Relaxed structures: ZnAl2O4

One point defect at a time was put into ZnAl2O4: Al vacancy; Zn vacancy; H interstitial. The perfect cell has 28 atoms. Its lattice was held, and the atoms relaxed.

A neutral Al vacancy in ZnAl2O4 (Fd-3m), 28-atom cell, spin-polarized, relaxed in PBE (VASP):
{"group": "P2/m", "cell": {"a": 5.782, "b": 5.782, "c": 8.177, "beta": 90.0}, "sites": [["Al", "1b", 0, 0.5, 0], ["Al", "1c", 0, 0, 0.5], ["Al", "1e", 0.5, 0.5, 0], ["Al", "4o", 0.2459, 0.2487, 0.2498], ["O", "2m", 0.0214, 0, 0.2612], ["O", "2m", 0.4535, 0, 0.244], ["O", "2n", 0.0238, 0.5, 0.2307], ["O", "2n", 0.4681, 0.5, 0.2364], ["O", "4o", 0.2183, 0.2382, 0.4795], ["O", "4o", 0.2506, 0.2801, 0.0123], ["Zn", "2m", 0.2567, 0, 0.8718], ["Zn", "2n", 0.2552, 0.5, 0.6273]]}

A neutral Zn vacancy in ZnAl2O4 (Fd-3m), 28-atom cell, spin-polarized, relaxed in PBE (VASP):
{"group": "P-4m2", "cell": {"a": 5.782, "c": 8.177}, "sites": [["Al", "4j", 0, 0.2504, 0.3757], ["Al", "4k", 0.2549, 0.5, 0.1241], ["O", "4j", 0, 0.2205, 0.6118], ["O", "4j", 0, 0.2954, 0.1431], ["O", "4k", 0.2228, 0.5, 0.3634], ["O", "4k", 0.2804, 0.5, 0.8887], ["Zn", "1c", 0.5, 0.5, 0.5], ["Zn", "2g", 0, 0.5, 0.7536]]}

A neutral H interstitial in ZnAl2O4 (Fd-3m), 28-atom cell, spin-polarized, relaxed in PBE (VASP):
29
Lattice="0 -4.0887 -4.0887 0 -4.0887 4.0887 -8.1773 0 0" pbc="T T T"
O -1.133 -5.228 -1.147
O -7.031 -2.944 -1.143
Al -3.059 -5.111 -1.03
Al -5.11 -3.065 -1.021
O -4.985 -4.994 -0.913
O -3.182 -3.183 -0.881
Zn -8.166 -4.089 -0.009
O -0.858 -7.278 0.891
O -3.182 -4.962 0.898
O -4.999 -3.183 0.897
O -7.263 -0.909 0.892
Al -7.147 -7.155 1.014
H -3.058 -7.156 1.014
Al -5.11 -5.102 1.016
Al -3.059 -3.066 1.014
Al -1.007 -1.031 1.013
O -5.259 -7.032 1.137
O -7.031 -5.223 1.137
O -1.118 -2.949 1.131
O -2.935 -1.172 1.131
Zn -2.033 -6.133 2.037
Zn -6.128 -2.044 2.037
O -5.215 -5.223 2.947
O -2.935 -2.95 2.909
Al -1.007 -3.068 3.05
Al -7.147 -5.111 3.059
O -0.903 -4.999 3.171
O -7.263 -3.189 3.171
Zn -4.084 -4.089 4.081
